Relaxed structures: Rb2LaBiSe4

In Rb2LaBiSe4, one Bi atom in 4 was replaced by Zn or Ge. All runs used one cell of 32 atoms, in which the atoms and the lattice relaxed.

Rb2LaBiSe4 (P2/m), relaxed in HSE06:
{"group": "P2/m", "cell": {"a": 7.594, "b": 4.388, "c": 8.376, "beta": 107.6}, "sites": [["Bi", "1g", 0.5, 0, 0.5], ["La", "1f", 0, 0.5, 0.5], ["Rb", "1a", 0, 0, 0], ["Rb", "1e", 0.5, 0.5, 0], ["Se", "2m", 0.2388, 0, 0.7025], ["Se", "2n", 0.2709, 0.5, 0.2987]]}

Rb2LaBiSe4 (P2/m), relaxed in PBEsol:
{"group": "P2/m", "cell": {"a": 7.522, "b": 4.347, "c": 8.26, "beta": 107.69}, "sites": [["Bi", "1g", 0.5, 0, 0.5], ["La", "1f", 0, 0.5, 0.5], ["Rb", "1a", 0, 0, 0], ["Rb", "1e", 0.5, 0.5, 0], ["Se", "2m", 0.238, 0, 0.7044], ["Se", "2n", 0.2686, 0.5, 0.2958]]}

Zn substituting for Bi in Rb2LaBiSe4 (P2/m), 1 in 4, spin-polarized, relaxed in HSE06:
32
Lattice="5.0576 -0.0566 7.9471 -7.571 8.8297 -0.0822 -7.62 -8.8723 0.0731" pbc="T T T"
Rb -11.492 -2.24 0.035
Rb -0.053 -0.015 0.009
Rb -7.42 4.225 0.067
Se -6.299 -6.601 2.305
Se -2.508 -4.495 2.338
Se -10.197 -0.067 2.299
Se -2.635 -0.079 2.336
Se -6.304 1.99 2.316
Se -2.573 4.38 2.295
Se -6.35 -2.238 2.368
Se -6.18 7.327 3.079
Zn -12.375 0.549 3.405
Bi -5.189 -0.084 3.846
La -8.854 2.119 3.902
La -1.244 2.134 3.867
Bi -5.097 -4.512 4.014
La -8.927 -2.293 3.994
La -1.422 -2.304 4.023
Bi -4.865 4.443 4.216
Se -3.983 -6.804 5.426
Se -0.069 -0.108 5.512
Se -3.789 2.212 5.524
Se -7.569 4.332 5.513
Se -7.542 -4.531 5.561
Se -3.894 -2.355 5.639
Se -7.639 -0.082 5.581
Se -3.598 6.263 5.801
Rb -6.302 2.141 7.849
Rb -2.587 -4.549 7.912
Rb 1.235 -2.317 7.912
Rb -2.618 -0.144 7.912
Rb 1.263 2.052 7.858

Zn substituting for Bi in Rb2LaBiSe4 (P2/m), 1 in 4, spin-polarized, relaxed in PBEsol:
32
Lattice="5.0088 -0.0509 7.8423 -7.4903 8.6991 -0.0805 -7.5379 -8.7404 0.0613" pbc="T T T"
Rb -11.383 -2.214 0.026
Rb -7.373 4.175 0.044
Se -10.064 -0.074 2.228
Se -2.556 4.311 2.242
Se -6.218 -6.546 2.275
Se -2.505 -4.429 2.287
Se -6.286 -2.241 2.312
Se -2.579 -0.075 2.276
Se -6.225 2.05 2.297
Se -6.072 7.181 3.057
Zn -12.19 0.526 3.38
Bi -5.087 -0.053 3.846
La -8.769 2.083 3.846
La -1.238 2.108 3.819
Bi -5.055 -4.428 3.921
La -8.834 -2.266 3.931
La -1.406 -2.264 3.953
Bi -4.877 4.416 4.103
Se -3.922 -6.739 5.381
Se -0.044 -0.104 5.427
Se -7.49 -4.464 5.502
Se -7.543 -0.08 5.509
Se -3.748 2.137 5.461
Se -7.519 4.276 5.45
Se -3.846 -2.265 5.571
Se -3.565 6.222 5.721
Rb -6.234 2.106 7.737
Rb -2.572 -4.491 7.804
Rb 1.223 -2.276 7.799
Rb -2.534 -0.12 7.822
Rb 4.968 -0.07 7.84
Rb 1.247 2.028 7.751

Zn substituting for Bi in Rb2LaBiSe4 (P2/m), 1 in 4, spin-polarized, relaxed in r2SCAN:
32
Lattice="5.0568 -0.0566 7.9343 -7.5718 8.8249 -0.0809 -7.6204 -8.8672 0.074" pbc="T T T"
Rb -11.515 -2.239 0.048
Rb -7.404 4.25 0.082
Se -6.293 -6.622 2.302
Se -2.508 -4.489 2.322
Se -10.197 -0.068 2.283
Se -2.623 -0.077 2.321
Se -6.306 2.005 2.31
Se -2.578 4.376 2.28
Se -6.354 -2.251 2.353
Se -6.158 7.303 3.043
Zn -12.361 0.538 3.389
Bi -5.175 -0.072 3.857
La -8.861 2.116 3.897
La -1.247 2.134 3.866
Bi -5.103 -4.506 3.998
La -8.93 -2.291 3.987
La -1.418 -2.3 4.015
Bi -4.886 4.462 4.204
Se -3.986 -6.833 5.421
Se -0.074 -0.108 5.523
Se -3.786 2.201 5.533
Se -7.582 4.332 5.52
Se -7.55 -4.527 5.566
Se -3.894 -2.344 5.641
Se -7.636 -0.082 5.583
Se -3.606 6.284 5.797
Rb -6.3 2.139 7.839
Rb 1.261 2.052 7.847
Rb -2.6 -4.561 7.901
Rb 1.23 -2.315 7.906
Rb -2.617 -0.139 7.902
Rb 5.003 -0.066 7.932

Ge substituting for Bi in Rb2LaBiSe4 (P2/m), 1 in 4, spin-polarized, relaxed in HSE06:
{"group": "C2/m", "cell": {"a": 15.076, "b": 17.422, "c": 9.427, "beta": 122.17}, "sites": [["Bi", "2d", 0, 0.5, 0.5], ["Bi", "4h", 0, 0.2452, 0.5], ["Ge", "2c", 0, 0, 0.5], ["La", "8j", 0.25, 0.3756, 0.498], ["Rb", "2a", 0, 0, 0], ["Rb", "2b", 0, 0.5, 0], ["Rb", "4g", 0, 0.2463, 0], ["Rb", "8j", 0.2489, 0.3755, 0.0001], ["Se", "4i", 0.2169, 0, 0.6915], ["Se", "4i", 0.2324, 0.5, 0.7037], ["Se", "8j", 0.0117, 0.1174, 0.3084], ["Se", "8j", 0.0146, 0.3748, 0.2966], ["Se", "8j", 0.2331, 0.2505, 0.7042]]}

Ge substituting for Bi in Rb2LaBiSe4 (P2/m), 1 in 4, spin-polarized, relaxed in PBEsol:
{"group": "C2/m", "cell": {"a": 14.94, "b": 17.247, "c": 9.31, "beta": 122.3}, "sites": [["Bi", "2d", 0, 0.5, 0.5], ["Bi", "4h", 0, 0.246, 0.5], ["Ge", "2c", 0, 0, 0.5], ["La", "8j", 0.2497, 0.1244, 0.5018], ["Rb", "2a", 0, 0, 0], ["Rb", "2b", 0, 0.5, 0], ["Rb", "4g", 0, 0.2454, 0], ["Rb", "8j", 0.2492, 0.3756, 0.0005], ["Se", "4i", 0.2185, 0, 0.6933], ["Se", "4i", 0.2336, 0.5, 0.7054], ["Se", "8j", 0.0116, 0.1167, 0.3059], ["Se", "8j", 0.0141, 0.3744, 0.294], ["Se", "8j", 0.2344, 0.2507, 0.7061]]}

Ge substituting for Bi in Rb2LaBiSe4 (P2/m), 1 in 4, spin-polarized, relaxed in r2SCAN:
{"group": "C2/m", "cell": {"a": 15.098, "b": 17.452, "c": 9.421, "beta": 122.22}, "sites": [["Bi", "2d", 0, 0.5, 0.5], ["Bi", "4h", 0, 0.2456, 0.5], ["Ge", "2c", 0, 0, 0.5], ["La", "8j", 0.2498, 0.1244, 0.5019], ["Rb", "2a", 0, 0, 0], ["Rb", "2b", 0, 0.5, 0], ["Rb", "4g", 0, 0.2459, 0], ["Rb", "8j", 0.249, 0.3755, 0.0002], ["Se", "4i", 0.2187, 0, 0.6937], ["Se", "4i", 0.2331, 0.5, 0.7048], ["Se", "8j", 0.0115, 0.1176, 0.3062], ["Se", "8j", 0.0143, 0.3746, 0.295], ["Se", "8j", 0.2338, 0.2506, 0.7055]]}
